Relaxed structures: Rh3Zn2Al

Films of Rh3Zn2Al with (010) faces were cut to different thicknesses. Each has the bulk's composition, and bare surfaces. Indices refer to the conventional cell of the ordered crystal (Cmmm). On the cubic axes of the simpler crystal in which Al and Zn aren't told apart, (010) is of the type {110}. The in-plane lattice was held at the bulk's, and all atoms relaxed.

The (010) surface of Rh3Zn2Al (Cmmm), 6.3 Å film, relaxed in r2SCAN:
12
Lattice="5.9679 0 0 0 4.213 0 0 0 17.2276" pbc="T T F"
Zn 0 2.107 6.421
Rh 1.504 0 6.558
Rh 4.464 0 6.558
Al 2.984 2.107 6.559
Zn 0 0 8.614
Zn 2.984 0 8.614
Rh 1.492 2.107 8.614
Rh 4.476 2.107 8.614
Rh 1.504 0 10.67
Rh 4.464 0 10.67
Al 2.984 2.107 10.668
Zn 0 2.107 10.806

The (010) surface of Rh3Zn2Al (Cmmm), 6.3 Å film, relaxed in PBEsol:
12
Lattice="5.9463 0 0 0 4.1996 0 0 0 17.2276" pbc="T T F"
Zn 0 2.1 6.42
Rh 1.495 0 6.571
Rh 4.451 0 6.571
Al 2.973 2.1 6.551
Zn 0 0 8.614
Zn 2.973 0 8.614
Rh 1.484 2.1 8.614
Rh 4.462 2.1 8.614
Rh 1.495 0 10.657
Rh 4.451 0 10.657
Al 2.973 2.1 10.677
Zn 0 2.1 10.807

The (010) surface of Rh3Zn2Al (Cmmm), 12.6 Å film, relaxed in r2SCAN:
24
Lattice="5.9679 0 0 0 4.213 0 0 0 23.5239" pbc="T T F"
Zn 0 2.107 6.43
Rh 1.509 0 6.539
Rh 4.459 0 6.539
Al 2.984 2.107 6.548
Zn 0 0 8.605
Zn 2.984 0 8.611
Rh 1.497 2.107 8.616
Rh 4.471 2.107 8.616
Rh 1.519 0 10.733
Rh 4.449 0 10.733
Zn 0 2.107 10.71
Al 2.984 2.107 10.681
Zn 0 0 12.814
Al 2.984 0 12.843
Rh 1.519 2.107 12.791
Rh 4.449 2.107 12.791
Rh 1.497 0 14.908
Rh 4.471 0 14.908
Zn 0 2.107 14.919
Zn 2.984 2.107 14.913
Al 2.984 0 16.976
Rh 1.509 2.107 16.985
Rh 4.459 2.107 16.985
Zn 0 0 17.094

The (010) surface of Rh3Zn2Al (Cmmm), 12.6 Å film, relaxed in PBEsol:
24
Lattice="5.9463 0 0 0 4.1996 0 0 0 23.5239" pbc="T T F"
Zn 0 2.1 6.43
Al 2.973 2.1 6.543
Rh 1.5 0 6.567
Rh 4.446 0 6.567
Zn 0 0 8.624
Zn 2.973 0 8.628
Rh 1.49 2.1 8.618
Rh 4.457 2.1 8.618
Rh 1.51 0 10.738
Rh 4.436 0 10.738
Zn 0 2.1 10.708
Al 2.973 2.1 10.677
Zn 0 0 12.816
Al 2.973 0 12.847
Rh 1.51 2.1 12.786
Rh 4.436 2.1 12.786
Rh 1.49 0 14.906
Rh 4.457 0 14.906
Zn 0 2.1 14.9
Zn 2.973 2.1 14.896
Al 2.973 0 16.981
Rh 1.5 2.1 16.956
Rh 4.446 2.1 16.956
Zn 0 0 17.094

The (010) surface of Rh3Zn2Al (Cmmm), 18.9 Å film, relaxed in r2SCAN:
36
Lattice="5.9679 0 0 0 4.213 0 0 0 29.8203" pbc="T T F"
Zn 0 2.107 6.42
Rh 1.508 0 6.531
Rh 4.46 0 6.531
Al 2.984 2.107 6.54
Zn 0 0 8.592
Zn 2.984 0 8.6
Rh 1.498 2.107 8.608
Rh 4.47 2.107 8.608
Rh 1.516 0 10.714
Rh 4.452 0 10.714
Zn 0 2.107 10.71
Al 2.984 2.107 10.681
Zn 0 0 12.809
Al 2.984 0 12.822
Rh 1.519 2.107 12.786
Rh 4.449 2.107 12.786
Rh 1.505 0 14.91
Rh 4.463 0 14.91
Zn 0 2.107 14.91
Zn 2.984 2.107 14.91
Zn 0 0 17.012
Al 2.984 0 16.998
Rh 1.519 2.107 17.034
Rh 4.449 2.107 17.034
Rh 1.516 0 19.106
Rh 4.452 0 19.106
Zn 0 2.107 19.11
Al 2.984 2.107 19.14
Zn 0 0 21.228
Zn 2.984 0 21.22
Rh 1.498 2.107 21.213
Rh 4.47 2.107 21.213
Rh 1.508 0 23.289
Rh 4.46 0 23.289
Al 2.984 2.107 23.28
Zn 0 2.107 23.401

The (010) surface of Rh3Zn2Al (Cmmm), 18.9 Å film, relaxed in PBEsol:
36
Lattice="5.9463 0 0 0 4.1996 0 0 0 29.8203" pbc="T T F"
Zn 0 2.1 6.433
Al 2.973 2.1 6.547
Rh 1.499 0 6.568
Rh 4.447 0 6.568
Zn 0 0 8.62
Zn 2.973 0 8.626
Rh 1.49 2.1 8.621
Rh 4.457 2.1 8.621
Rh 1.507 0 10.729
Rh 4.439 0 10.729
Zn 0 2.1 10.719
Al 2.973 2.1 10.688
Zn 0 0 12.815
Al 2.973 0 12.831
Rh 1.511 2.1 12.793
Rh 4.436 2.1 12.793
Rh 1.497 0 14.91
Rh 4.449 0 14.91
Zn 0 2.1 14.91
Zn 2.973 2.1 14.91
Zn 0 0 17.005
Al 2.973 0 16.99
Rh 1.511 2.1 17.027
Rh 4.436 2.1 17.027
Rh 1.507 0 19.092
Rh 4.439 0 19.092
Zn 0 2.1 19.102
Al 2.973 2.1 19.132
Zn 0 0 21.2
Zn 2.973 0 21.194
Rh 1.49 2.1 21.199
Rh 4.457 2.1 21.199
Rh 1.499 0 23.252
Rh 4.447 0 23.252
Al 2.973 2.1 23.273
Zn 0 2.1 23.388
